Relaxed structures: GaAlN2

Hydrostatic pressure was applied to GaAlN2. The atoms and the lattice relaxed at each pressure.

GaAlN2 (P4/mmm), relaxed in WC (GPAW):
{"group": "P4/mmm", "cell": {"a": 2.944, "c": 4.168}, "sites": [["Al", "1c", 0.5, 0.5, 0], ["Ga", "1b", 0, 0, 0.5], ["N", "1a", 0, 0, 0], ["N", "1d", 0.5, 0.5, 0.5]]}

GaAlN2 (P4/mmm), relaxed in r2SCAN0 (VASP):
{"group": "P4/mmm", "cell": {"a": 2.904, "c": 4.112}, "sites": [["Al", "1c", 0.5, 0.5, 0], ["Ga", "1b", 0, 0, 0.5], ["N", "1a", 0, 0, 0], ["N", "1d", 0.5, 0.5, 0.5]]}

GaAlN2 (P4/mmm), relaxed in HSE06 (VASP):
{"group": "P4/mmm", "cell": {"a": 2.92, "c": 4.132}, "sites": [["Al", "1c", 0.5, 0.5, 0], ["Ga", "1b", 0, 0, 0.5], ["N", "1a", 0, 0, 0], ["N", "1d", 0.5, 0.5, 0.5]]}

GaAlN2 (P4/mmm), relaxed in optB88-vdW (SIESTA):
{"group": "P4/mmm", "cell": {"a": 2.973, "c": 4.208}, "sites": [["Al", "1c", 0.5, 0.5, 0], ["Ga", "1b", 0, 0, 0.5], ["N", "1a", 0, 0, 0], ["N", "1d", 0.5, 0.5, 0.5]]}

GaAlN2 (P4/mmm), at 3 GPa, relaxed in r2SCAN (VASP):
{"group": "P4/mmm", "cell": {"a": 2.913, "c": 4.124}, "sites": [["Al", "1c", 0.5, 0.5, 0], ["Ga", "1b", 0, 0, 0.5], ["N", "1a", 0, 0, 0], ["N", "1d", 0.5, 0.5, 0.5]]}

GaAlN2 (P4/mmm), at 3 GPa, relaxed in PBEsol (Quantum ESPRESSO):
{"group": "P4/mmm", "cell": {"a": 2.917, "c": 4.129}, "sites": [["Al", "1c", 0.5, 0.5, 0], ["Ga", "1b", 0, 0, 0.5], ["N", "1a", 0, 0, 0], ["N", "1d", 0.5, 0.5, 0.5]]}

GaAlN2 (P4/mmm), at 3 GPa, relaxed in WC (GPAW):
{"group": "P4/mmm", "cell": {"a": 2.933, "c": 4.152}, "sites": [["Al", "1c", 0.5, 0.5, 0], ["Ga", "1b", 0, 0, 0.5], ["N", "1a", 0, 0, 0], ["N", "1d", 0.5, 0.5, 0.5]]}

GaAlN2 (P4/mmm), at 3 GPa, relaxed in r2SCAN0 (VASP):
{"group": "P4/mmm", "cell": {"a": 2.894, "c": 4.097}, "sites": [["Al", "1c", 0.5, 0.5, 0], ["Ga", "1b", 0, 0, 0.5], ["N", "1a", 0, 0, 0], ["N", "1d", 0.5, 0.5, 0.5]]}

GaAlN2 (P4/mmm), at 3 GPa, relaxed in HSE06 (VASP):
{"group": "P4/mmm", "cell": {"a": 2.909, "c": 4.116}, "sites": [["Al", "1c", 0.5, 0.5, 0], ["Ga", "1b", 0, 0, 0.5], ["N", "1a", 0, 0, 0], ["N", "1d", 0.5, 0.5, 0.5]]}

GaAlN2 (P4/mmm), at 6 GPa, relaxed in r2SCAN (VASP):
{"group": "P4/mmm", "cell": {"a": 2.903, "c": 4.11}, "sites": [["Al", "1c", 0.5, 0.5, 0], ["Ga", "1b", 0, 0, 0.5], ["N", "1a", 0, 0, 0], ["N", "1d", 0.5, 0.5, 0.5]]}

GaAlN2 (P4/mmm), at 6 GPa, relaxed in PBEsol (Quantum ESPRESSO):
{"group": "P4/mmm", "cell": {"a": 2.906, "c": 4.113}, "sites": [["Al", "1c", 0.5, 0.5, 0], ["Ga", "1b", 0, 0, 0.5], ["N", "1a", 0, 0, 0], ["N", "1d", 0.5, 0.5, 0.5]]}

GaAlN2 (P4/mmm), at 6 GPa, relaxed in WC (GPAW):
{"group": "P4/mmm", "cell": {"a": 2.922, "c": 4.137}, "sites": [["Al", "1c", 0.5, 0.5, 0], ["Ga", "1b", 0, 0, 0.5], ["N", "1a", 0, 0, 0], ["N", "1d", 0.5, 0.5, 0.5]]}

GaAlN2 (P4/mmm), at 6 GPa, relaxed in r2SCAN0 (VASP):
{"group": "P4/mmm", "cell": {"a": 2.885, "c": 4.083}, "sites": [["Al", "1c", 0.5, 0.5, 0], ["Ga", "1b", 0, 0, 0.5], ["N", "1a", 0, 0, 0], ["N", "1d", 0.5, 0.5, 0.5]]}

GaAlN2 (P4/mmm), at 6 GPa, relaxed in HSE06 (VASP):
{"group": "P4/mmm", "cell": {"a": 2.899, "c": 4.102}, "sites": [["Al", "1c", 0.5, 0.5, 0], ["Ga", "1b", 0, 0, 0.5], ["N", "1a", 0, 0, 0], ["N", "1d", 0.5, 0.5, 0.5]]}

GaAlN2 (P4/mmm), at 12 GPa, relaxed in r2SCAN (VASP):
{"group": "P4/mmm", "cell": {"a": 2.884, "c": 4.082}, "sites": [["Al", "1c", 0.5, 0.5, 0], ["Ga", "1b", 0, 0, 0.5], ["N", "1a", 0, 0, 0], ["N", "1d", 0.5, 0.5, 0.5]]}

GaAlN2 (P4/mmm), at 12 GPa, relaxed in PBEsol (Quantum ESPRESSO):
{"group": "P4/mmm", "cell": {"a": 2.886, "c": 4.085}, "sites": [["Al", "1c", 0.5, 0.5, 0], ["Ga", "1b", 0, 0, 0.5], ["N", "1a", 0, 0, 0], ["N", "1d", 0.5, 0.5, 0.5]]}

GaAlN2 (P4/mmm), at 12 GPa, relaxed in WC (GPAW):
{"group": "P4/mmm", "cell": {"a": 2.903, "c": 4.11}, "sites": [["Al", "1c", 0.5, 0.5, 0], ["Ga", "1b", 0, 0, 0.5], ["N", "1a", 0, 0, 0], ["N", "1d", 0.5, 0.5, 0.5]]}

GaAlN2 (P4/mmm), at 12 GPa, relaxed in r2SCAN0 (VASP):
{"group": "P4/mmm", "cell": {"a": 2.867, "c": 4.058}, "sites": [["Al", "1c", 0.5, 0.5, 0], ["Ga", "1b", 0, 0, 0.5], ["N", "1a", 0, 0, 0], ["N", "1d", 0.5, 0.5, 0.5]]}

GaAlN2 (P4/mmm), at 12 GPa, relaxed in HSE06 (VASP):
{"group": "P4/mmm", "cell": {"a": 2.88, "c": 4.075}, "sites": [["Al", "1c", 0.5, 0.5, 0], ["Ga", "1b", 0, 0, 0.5], ["N", "1a", 0, 0, 0], ["N", "1d", 0.5, 0.5, 0.5]]}

GaAlN2 (P4/mmm), at 12 GPa, relaxed in optB88-vdW (SIESTA):
{"group": "P4/mmm", "cell": {"a": 2.925, "c": 4.139}, "sites": [["Al", "1c", 0.5, 0.5, 0], ["Ga", "1b", 0, 0, 0.5], ["N", "1a", 0, 0, 0], ["N", "1d", 0.5, 0.5, 0.5]]}
